Relaxed structures: Zr3CN2

In Zr3CN2, one N atom in 8 was replaced by O or Cl. All runs used one cell of 24 atoms, in which the atoms and the lattice relaxed.

O substituting for N in Zr3CN2 (P-3m1), 1 in 8, relaxed in PBEsol (Quantum ESPRESSO):
{"group": "P3m1", "cell": {"a": 6.511, "c": 7.927}, "sites": [["C", "1c", "2/3", "1/3", 0.0004], ["C", "3d", 0.1658, 0.3316, 0.9988], ["N", "1b", "1/3", "2/3", 0.3353], ["N", "3d", 0.3312, 0.1656, 0.3404], ["N", "3d", 0.5009, 0.0019, 0.6626], ["O", "1a", 0, 0, 0.6579], ["Zr", "1a", 0, 0, 0.1655], ["Zr", "1b", "1/3", "2/3", 0.8332], ["Zr", "1c", "2/3", "1/3", 0.5004], ["Zr", "3d", 0.0012, 0.5006, 0.1668], ["Zr", "3d", 0.1721, 0.3441, 0.4968], ["Zr", "3d", 0.3398, 0.1699, 0.8371]]}

Cl substituting for N in Zr3CN2 (P-3m1), 1 in 8, relaxed in PBEsol (Quantum ESPRESSO):
{"group": "P3m1", "cell": {"a": 6.585, "c": 8.031}, "sites": [["C", "1c", "2/3", "1/3", 0.0088], ["C", "3d", 0.1655, 0.3309, 0.9996], ["Cl", "1a", 0, 0, 0.657], ["N", "1b", "1/3", "2/3", 0.3185], ["N", "3d", 0.3327, 0.1664, 0.3406], ["N", "3d", 0.502, 0.0041, 0.664], ["Zr", "1a", 0, 0, 0.1668], ["Zr", "1b", "1/3", "2/3", 0.8318], ["Zr", "1c", "2/3", "1/3", 0.5018], ["Zr", "3d", 0.0031, 0.5015, 0.1669], ["Zr", "3d", 0.1834, 0.3668, 0.4869], ["Zr", "3d", 0.353, 0.1765, 0.8471]]}
